Crystal record: NaSbCrO4 (P4322)

The starting structure is that of LiMnSbO4 (P4322), with Mn replaced by Cr, and Li replaced by Na.

Method
VASP relaxed the atoms and the lattice in PBE+U, with PBE PAW potentials (O, Na_pv, Cr_pv, Sb), a 520 eV cutoff, Gaussian smearing of 0.05 eV, U = 3.7 eV on Cr d and 4×4×3 k-points along the computed cell's own vectors. r2SCAN was run once at that geometry, with no U, from the same starting spins. Its potential for Cr has the 3p shell in the core. The spins are collinear and spin–orbit coupling is left out, so no moment has an orbital part. An atom's moment is the part within a sphere round it, so the atoms' moments needn't add up to the cell's. In a test, such moments on V to Ni lay typically 0.2 to 0.4 μB from measured ordered moments. In a test, a search of spin orders like the one below ended with antiparallel spins for three in four known antiferromagnets, and with parallel ones for seven in eight ferromagnets.

Computing times, on virtual CPUs of a shared Intel Xeon server
Method | k-points | Work | Runs | Total CPU time
PBE+U (VASP) | 4×4×3 | 1 cell of 28 atoms, relaxed | 6 | 3.4 h
r2SCAN (VASP) | 4×4×3 | 1 cell of 28 atoms, fixed geometry | 1 | 54 min
A total includes any relaxation, mostly from another method's geometry, and further runs for band edges, spin states, other properties or references, whose cells and meshes can differ.

The PBE+U formation energy is against the pure elements, each relaxed by the same method but with no U on Cr. It includes the fitted corrections of Wang et al. (2021) that the Materials Project uses: −0.687 eV for each O and −1.999 eV for each Cr. In a test on known compounds, such values lay typically 0.05 eV per atom from measured enthalpies, and over 0.18 in one case of ten. It doesn't show whether the crystal is stable against other compounds.

Structure
The crystal is tetragonal (P4322). Its 28-atom cell in extended XYZ format, in Å:
28
Lattice="6.6393 0 0 0 6.6393 0 0 0 8.1159" pbc="T T T"
O 4.757 0.251 4.39
O 1.883 0.251 3.726
O 6.388 1.883 1.697
O 0.251 1.883 6.419
O 6.388 4.757 2.361
O 0.251 4.757 5.755
O 4.757 6.388 7.784
O 1.883 6.388 0.332
O 3.592 1.862 2.042
O 3.047 1.862 6.074
O 4.778 3.047 4.045
O 1.862 3.047 4.071
O 4.778 3.592 0.013
O 1.862 3.592 8.103
O 3.047 4.778 6.1
O 3.592 4.778 2.016
Na 5.155 0 2.029
Na 1.484 0 6.087
Na 0 1.484 4.058
Na 0 5.155 0
Cr 1.72 1.72 1.014
Cr 4.919 4.919 5.072
Cr 4.919 1.72 7.101
Cr 1.72 4.919 3.043
Sb 3.32 1.537 4.058
Sb 5.102 3.32 2.029
Sb 1.537 3.32 6.087
Sb 3.32 5.102 0

Spin moments in μB, in the same order of atoms:
PBE+U: −0.01 0.01 −0.01 0.01 0.01 −0.01 0.01 −0.01 −0.01 0.01 −0.01 0.01 0.01 −0.01 −0.01 0.01 0.00 0.00 0.00 0.00 3.72 3.72 −3.72 −3.72 0.00 0.00 0.00 0.00
r2SCAN: −0.01 0.01 −0.01 0.01 0.01 −0.01 0.01 −0.01 −0.01 0.01 −0.01 0.01 0.01 −0.01 −0.01 0.01 0.00 0.00 0.00 0.00 3.68 3.68 −3.68 −3.68 0.00 0.00 0.00 0.00

Results
Net spin moment of the 28-atom cell: PBE+U gives 0.00 μB, r2SCAN gives 0.00 μB
Formation energy: PBE+U gives −1.899 eV/atom
Volume: PBE+U gives 12.78 Å³ per atom

In PBE+U the state given has antiparallel spins that cancel, and a gap at the computed k-points. Its spins started with sizes of 4 μB on Cr. The crystal was first relaxed from a start with parallel spins, and two other patterns of signs were then tried at that geometry. The lower lay 9 meV per atom of Cr below the first state, so it was relaxed in its turn and is the one given. The first had parallel spins, with a net moment of 16.00 μB for this cell. So small a difference leaves the true order open. The relaxation kept the symmetry of the atoms and their starting spins. Any distortions of under 0.02 Å were then averaged out.